Crystal record: HfNiGe (P-62m)

This crystal was modelled from HfNiGe (Pnma) by relaxing it anew from a structure of space group P-62m.

How was it computed?
We optimised the atoms and lattice with plane-wave r2SCAN in VASP, keeping the symmetry. For comparison we relaxed it with the machine-learned potential PET-OMat-S.

Computing times, on virtual CPUs of a shared Intel Xeon server
Method | k-points | One run
r2SCAN (VASP) | 6×6×9 | not given
r2SCAN (GPAW) | 6×6×9 | 10 min on 8 CPUs
MS-PBEl (VASP) | 6×6×9 | not given
PET-OMat-S | n/a | under 1 s on 1 CPU
PBEsol+DMFT (w2dynamics) | 10×6×6 | not given
One run is the wall time to compute the 9-atom cell from scratch, at fixed geometry with those k-points, plus any analysis of its bands, orbitals and charges, which differs between methods. DMFT's k-points and times are for primitive cells, which can have fewer atoms, and one run covers its bands and all the iterations of its loop.

The properties listed below are for a state with no moment on Ni. The density of states is a broadened average over interpolated bands, and can be 20% or more from the value at the Fermi level itself.

What does the calculation predict?
Property | r2SCAN | PET-OMat-S
Formation energy (eV/atom) | −0.724 | −0.669
Volume per atom (Å³) | 15.11 | 15.43
Bulk modulus (GPa) | n/a | 153
Density of states at E_F (states/eV per atom) | 0.42 | n/a

It has no band gap in r2SCAN, and the states at the Fermi level are mainly Ni d and Hf d. Dynamical mean-field theory (PBEsol+DMFT in w2dynamics; U = 8.5 eV and J = 0.93 eV on Ni d) describes the paramagnet at 600 K. Such results depend on U and J. The paramagnet is a Fermi liquid. It has a mass enhancement of 1.2 and no large unscreened d moment.

What is known of its stability?
At 0 K, PET-OMat-S finds a vibration that is very soft or unstable. In r2SCAN another structure, of space group Pnma, lies 57 meV/atom lower.

Where are the atoms?
The crystal is hexagonal (P-62m). Its primitive cell in JSON:
{"lattice_angstrom": [[6.4281, 0.0, 0.0], [-3.214, 5.5669, 0.0], [0.0, 0.0, 3.8014]], "species": ["Ni", "Ni", "Ni", "Ge", "Ge", "Ge", "Hf", "Hf", "Hf"], "fractional": [[0.7501, 0.0, 0.5], [0.2499, 0.2499, 0.5], [0.0, 0.7501, 0.5], [0.0, 0.0, 0.0], [0.3333, 0.6667, 0.5], [0.6667, 0.3333, 0.5], [0.4195, 0.0, 0.0], [0.5805, 0.5805, 0.0], [0.0, 0.4195, 0.0]]}